Relaxed structures: MgIr2ZnGa2

In MgIr2ZnGa2, every Ir atom was replaced by Cu, Ru or Rh. Each began in the structure of MgIr2ZnGa2, and the atoms and the lattice relaxed within its symmetry.

MgIr2ZnGa2 (P-3m1), relaxed in PBEsol (our DFT code):
{"group": "P-3m1", "cell": {"a": 4.302, "c": 5.36}, "sites": [["Ga", "2d", "1/3", "2/3", 0.8038], ["Ir", "2d", "1/3", "2/3", 0.3066], ["Mg", "1a", 0, 0, 0], ["Zn", "1b", 0, 0, 0.5]]}

MgIr2ZnGa2 (P-3m1), relaxed in LDA (GPAW):
{"group": "P-3m1", "cell": {"a": 4.27, "c": 5.305}, "sites": [["Ga", "2d", "1/3", "2/3", 0.8053], ["Ir", "2d", "1/3", "2/3", 0.3079], ["Mg", "1a", 0, 0, 0], ["Zn", "1b", 0, 0, 0.5]]}

MgIr2ZnGa2 (P-3m1), relaxed in BEEF-vdW (VASP):
{"group": "P-3m1", "cell": {"a": 4.371, "c": 5.479}, "sites": [["Ga", "2d", "1/3", "2/3", 0.8005], ["Ir", "2d", "1/3", "2/3", 0.2998], ["Mg", "1a", 0, 0, 0], ["Zn", "1b", 0, 0, 0.5]]}

MgIr2ZnGa2 (P-3m1), relaxed in r2SCAN+SOC (our DFT code):
{"group": "P-3m1", "cell": {"a": 4.311, "c": 5.388}, "sites": [["Ga", "2d", "1/3", "2/3", 0.8023], ["Ir", "2d", "1/3", "2/3", 0.3058], ["Mg", "1a", 0, 0, 0], ["Zn", "1b", 0, 0, 0.5]]}

MgIr2ZnGa2 (P-3m1), relaxed in HSE06 (our DFT code):
{"group": "P-3m1", "cell": {"a": 4.323, "c": 5.361}, "sites": [["Ga", "2d", "1/3", "2/3", 0.8047], ["Ir", "2d", "1/3", "2/3", 0.3065], ["Mg", "1a", 0, 0, 0], ["Zn", "1b", 0, 0, 0.5]]}

MgCu2ZnGa2 (P-3m1), unstable to distortion according to a learned potential, relaxed in PBEsol (our DFT code):
{"group": "P-3m1", "cell": {"a": 4.211, "c": 5.732}, "sites": [["Cu", "2d", "1/3", "2/3", 0.2756], ["Ga", "2d", "1/3", "2/3", 0.747], ["Mg", "1a", 0, 0, 0], ["Zn", "1b", 0, 0, 0.5]]}

MgCu2ZnGa2 (P-3m1), unstable to distortion according to a learned potential, relaxed in LDA (GPAW):
{"group": "P-3m1", "cell": {"a": 4.171, "c": 5.656}, "sites": [["Cu", "2d", "1/3", "2/3", 0.2748], ["Ga", "2d", "1/3", "2/3", 0.7477], ["Mg", "1a", 0, 0, 0], ["Zn", "1b", 0, 0, 0.5]]}

MgCu2ZnGa2 (P-3m1), unstable to distortion according to a learned potential, relaxed in BEEF-vdW (VASP):
{"group": "P-3m1", "cell": {"a": 4.333, "c": 5.834}, "sites": [["Cu", "2d", "1/3", "2/3", 0.2672], ["Ga", "2d", "1/3", "2/3", 0.7508], ["Mg", "1a", 0, 0, 0], ["Zn", "1b", 0, 0, 0.5]]}

MgCu2ZnGa2 (P-3m1), unstable to distortion according to a learned potential, relaxed in r2SCAN+SOC (our DFT code):
{"group": "P-3m1", "cell": {"a": 4.216, "c": 5.785}, "sites": [["Cu", "2d", "1/3", "2/3", 0.2778], ["Ga", "2d", "1/3", "2/3", 0.7463], ["Mg", "1a", 0, 0, 0], ["Zn", "1b", 0, 0, 0.5]]}

MgCu2ZnGa2 (P-3m1), unstable to distortion according to a learned potential, relaxed in HSE06 (our DFT code):
{"group": "P-3m1", "cell": {"a": 4.262, "c": 5.888}, "sites": [["Cu", "2d", "1/3", "2/3", 0.2778], ["Ga", "2d", "1/3", "2/3", 0.7455], ["Mg", "1a", 0, 0, 0], ["Zn", "1b", 0, 0, 0.5]]}

MgRu2ZnGa2 (P-3m1), relaxed in PBEsol (our DFT code):
{"group": "P-3m1", "cell": {"a": 4.318, "c": 5.247}, "sites": [["Ga", "2d", "1/3", "2/3", 0.7917], ["Mg", "1a", 0, 0, 0], ["Ru", "2d", "1/3", "2/3", 0.3084], ["Zn", "1b", 0, 0, 0.5]]}

MgRu2ZnGa2 (P-3m1), relaxed in LDA (GPAW):
{"group": "P-3m1", "cell": {"a": 4.281, "c": 5.194}, "sites": [["Ga", "2d", "1/3", "2/3", 0.792], ["Mg", "1a", 0, 0, 0], ["Ru", "2d", "1/3", "2/3", 0.3082], ["Zn", "1b", 0, 0, 0.5]]}

MgRu2ZnGa2 (P-3m1), relaxed in BEEF-vdW (VASP):
{"group": "P-3m1", "cell": {"a": 4.392, "c": 5.348}, "sites": [["Ga", "2d", "1/3", "2/3", 0.789], ["Mg", "1a", 0, 0, 0], ["Ru", "2d", "1/3", "2/3", 0.3043], ["Zn", "1b", 0, 0, 0.5]]}

MgRu2ZnGa2 (P-3m1), relaxed in r2SCAN+SOC (our DFT code):
{"group": "P-3m1", "cell": {"a": 4.328, "c": 5.282}, "sites": [["Ga", "2d", "1/3", "2/3", 0.7888], ["Mg", "1a", 0, 0, 0], ["Ru", "2d", "1/3", "2/3", 0.3071], ["Zn", "1b", 0, 0, 0.5]]}

MgRu2ZnGa2 (P-3m1), relaxed in HSE06 (our DFT code):
{"group": "P-3m1", "cell": {"a": 4.33, "c": 5.28}, "sites": [["Ga", "2d", "1/3", "2/3", 0.7855], ["Mg", "1a", 0, 0, 0], ["Ru", "2d", "1/3", "2/3", 0.3061], ["Zn", "1b", 0, 0, 0.5]]}

MgRh2ZnGa2 (P-3m1), relaxed in LDA (GPAW):
{"group": "P-3m1", "cell": {"a": 4.273, "c": 5.262}, "sites": [["Ga", "2d", "1/3", "2/3", 0.7899], ["Mg", "1a", 0, 0, 0], ["Rh", "2d", "1/3", "2/3", 0.3017], ["Zn", "1b", 0, 0, 0.5]]}

MgRh2ZnGa2 (P-3m1), relaxed in BEEF-vdW (VASP):
{"group": "P-3m1", "cell": {"a": 4.394, "c": 5.427}, "sites": [["Ga", "2d", "1/3", "2/3", 0.781], ["Mg", "1a", 0, 0, 0], ["Rh", "2d", "1/3", "2/3", 0.2893], ["Zn", "1b", 0, 0, 0.5]]}

MgRh2ZnGa2 (P-3m1), relaxed in r2SCAN+SOC (our DFT code):
{"group": "P-3m1", "cell": {"a": 4.318, "c": 5.338}, "sites": [["Ga", "2d", "1/3", "2/3", 0.7894], ["Mg", "1a", 0, 0, 0], ["Rh", "2d", "1/3", "2/3", 0.3018], ["Zn", "1b", 0, 0, 0.5]]}

MgRh2ZnGa2 (P-3m1), relaxed in HSE06 (our DFT code):
{"group": "P-3m1", "cell": {"a": 4.329, "c": 5.338}, "sites": [["Ga", "2d", "1/3", "2/3", 0.7854], ["Mg", "1a", 0, 0, 0], ["Rh", "2d", "1/3", "2/3", 0.2992], ["Zn", "1b", 0, 0, 0.5]]}

MgCu2ZnGa2 (P-3m1), held on the lattice of MgIr2ZnGa2, relaxed in r2SCAN (our DFT code):
{"group": "P-3m1", "cell": {"a": 4.308, "c": 5.394}, "sites": [["Cu", "2d", "1/3", "2/3", 0.2641], ["Ga", "2d", "1/3", "2/3", 0.7555], ["Mg", "1a", 0, 0, 0], ["Zn", "1b", 0, 0, 0.5]]}

MgCu2ZnGa2 (P-3m1), held on the lattice of MgIr2ZnGa2, relaxed in PBEsol (our DFT code):
{"group": "P-3m1", "cell": {"a": 4.302, "c": 5.36}, "sites": [["Cu", "2d", "1/3", "2/3", 0.2623], ["Ga", "2d", "1/3", "2/3", 0.754], ["Mg", "1a", 0, 0, 0], ["Zn", "1b", 0, 0, 0.5]]}

MgCu2ZnGa2 (P-3m1), held on the lattice of MgIr2ZnGa2, relaxed in LDA (GPAW):
{"group": "P-3m1", "cell": {"a": 4.27, "c": 5.306}, "sites": [["Cu", "2d", "1/3", "2/3", 0.2605], ["Ga", "2d", "1/3", "2/3", 0.7525], ["Mg", "1a", 0, 0, 0], ["Zn", "1b", 0, 0, 0.5]]}

MgCu2ZnGa2 (P-3m1), held on the lattice of MgIr2ZnGa2, relaxed in BEEF-vdW (VASP):
{"group": "P-3m1", "cell": {"a": 4.371, "c": 5.479}, "sites": [["Cu", "2d", "1/3", "2/3", 0.2584], ["Ga", "2d", "1/3", "2/3", 0.7536], ["Mg", "1a", 0, 0, 0], ["Zn", "1b", 0, 0, 0.5]]}

MgCu2ZnGa2 (P-3m1), held on the lattice of MgIr2ZnGa2, relaxed in r2SCAN+SOC (our DFT code):
{"group": "P-3m1", "cell": {"a": 4.311, "c": 5.389}, "sites": [["Cu", "2d", "1/3", "2/3", 0.2641], ["Ga", "2d", "1/3", "2/3", 0.7557], ["Mg", "1a", 0, 0, 0], ["Zn", "1b", 0, 0, 0.5]]}

MgCu2ZnGa2 (P-3m1), held on the lattice of MgIr2ZnGa2, relaxed in HSE06 (our DFT code):
{"group": "P-3m1", "cell": {"a": 4.323, "c": 5.362}, "sites": [["Cu", "2d", "1/3", "2/3", 0.2617], ["Ga", "2d", "1/3", "2/3", 0.756], ["Mg", "1a", 0, 0, 0], ["Zn", "1b", 0, 0, 0.5]]}
